Relaxed structures: CrRu5

In CrRu5, a fraction x of the Cr atoms was replaced by V. Every composition used one cell of 12 atoms with 2 of these sites, and the atoms and the lattice relaxed.

CrRu5 (P1), relaxed in r2SCAN (VASP):
12
Lattice="4.8249 1.346 0.0078 0.0004 5.3827 0.0011 -1.4848 -2.6902 6.1107" pbc="T T T"
Ru 2.615 2.692 0.321
Ru 2.615 5.383 0.321
Ru 1.095 1.346 1.996
Ru 1.095 4.038 1.997
Ru 3.711 1.347 2.354
Ru 3.711 4.038 2.355
Ru 2.223 0.001 4.085
Ru 2.224 2.692 4.086
Ru -0.03 -1.344 4.442
Ru -0.029 1.347 4.443
Cr 3.34 1.346 6.118
Cr 3.34 4.037 6.118

CrRu5 (P1), relaxed in PBEsol (VASP):
12
Lattice="4.8016 1.3381 0.0056 0.0004 5.3512 0.001 -1.4803 -2.6746 6.0781" pbc="T T T"
Ru 2.599 2.676 0.319
Ru 2.599 5.352 0.319
Ru 1.09 1.338 1.987
Ru 1.09 4.014 1.988
Ru 3.691 1.339 2.341
Ru 3.692 4.014 2.342
Ru 2.211 0.001 4.061
Ru 2.211 2.676 4.062
Ru -0.029 -1.336 4.414
Ru -0.029 1.339 4.415
Cr 3.32 1.338 6.081
Cr 3.321 4.014 6.082

CrRu5 (P1), relaxed in SOGGA (VASP):
12
Lattice="4.7897 1.3339 0.0039 0.0001 5.3355 0.0006 -1.4786 -2.6671 6.0618" pbc="T T T"
Ru 2.592 2.668 0.318
Ru 2.592 5.336 0.318
Ru 1.087 1.334 1.982
Ru 1.087 4.002 1.983
Ru 3.681 1.334 2.335
Ru 3.681 4.002 2.335
Ru 2.203 0 4.048
Ru 2.203 2.668 4.049
Ru -0.029 -1.333 4.4
Ru -0.029 1.334 4.401
Cr 3.31 1.334 6.063
Cr 3.31 4.002 6.063

VCrRu10 (P1), relaxed in PBEsol (VASP):
12
Lattice="4.8182 1.3426 0.0034 0.0016 5.3644 0.0028 -1.4894 -2.6795 6.0998" pbc="T T T"
Cr 0.007 2.681 0.004
Ru 2.578 2.69 0.322
Ru 2.612 5.363 0.32
Ru 1.101 1.346 2
Ru 1.092 4.021 2.009
Ru 3.705 4.025 2.347
Ru 3.691 1.346 2.361
Ru 2.22 0.003 4.073
Ru 2.208 2.683 4.067
Ru -0.013 -1.332 4.418
Ru -0.022 1.34 4.419
V -1.486 2.679 6.098

VCrRu10 (P1), relaxed in SOGGA (VASP):
12
Lattice="4.8066 1.3383 0.0019 0.0013 5.3485 0.0026 -1.4875 -2.6716 6.0835" pbc="T T T"
Cr 0.006 2.673 0.004
Ru 2.571 2.682 0.321
Ru 2.604 5.347 0.318
Ru 1.099 1.342 1.995
Ru 1.09 4.01 2.004
Ru 3.696 4.013 2.34
Ru 3.682 1.342 2.354
Ru 2.212 0.003 4.06
Ru 2.201 2.674 4.055
Ru -0.013 -1.328 4.404
Ru -0.022 1.335 4.405
V -1.485 2.67 6.082

VRu5 (P1), relaxed in r2SCAN (VASP):
12
Lattice="4.858 1.3548 0.002 0.0011 5.4153 0.001 -1.5027 -2.7069 6.1594" pbc="T T T"
V 0.009 0 0.006
V 0.01 2.708 0.006
Ru 2.604 2.709 0.32
Ru 2.604 5.416 0.32
Ru 1.109 1.354 2.027
Ru 1.109 4.062 2.028
Ru 3.722 1.355 2.381
Ru 3.723 4.063 2.381
Ru 2.227 0 4.104
Ru 2.227 2.708 4.104
Ru -0.006 -1.353 4.449
Ru -0.006 1.355 4.449

VRu5 (P1), relaxed in PBEsol (VASP):
12
Lattice="4.8318 1.3459 0.0019 0.0011 5.3794 0.0008 -1.4946 -2.6891 6.1245" pbc="T T T"
V 0.007 0 0.004
V 0.007 2.69 0.005
Ru 2.591 2.691 0.318
Ru 2.591 5.381 0.319
Ru 1.105 1.345 2.019
Ru 1.105 4.035 2.02
Ru 3.703 1.346 2.367
Ru 3.704 4.036 2.368
Ru 2.215 0 4.079
Ru 2.215 2.69 4.079
Ru -0.008 -1.344 4.423
Ru -0.007 1.346 4.423

VRu5 (P1), relaxed in SOGGA (VASP):
12
Lattice="4.8206 1.3418 0.0002 0.0011 5.3632 0.0008 -1.4934 -2.681 6.1084" pbc="T T T"
V 0.005 0 0.004
V 0.006 2.682 0.004
Ru 2.584 2.683 0.317
Ru 2.584 5.364 0.317
Ru 1.103 1.341 2.015
Ru 1.103 4.022 2.015
Ru 3.694 1.342 2.361
Ru 3.694 4.024 2.361
Ru 2.207 0 4.066
Ru 2.208 2.682 4.066
Ru -0.008 -1.339 4.409
Ru -0.007 1.342 4.409
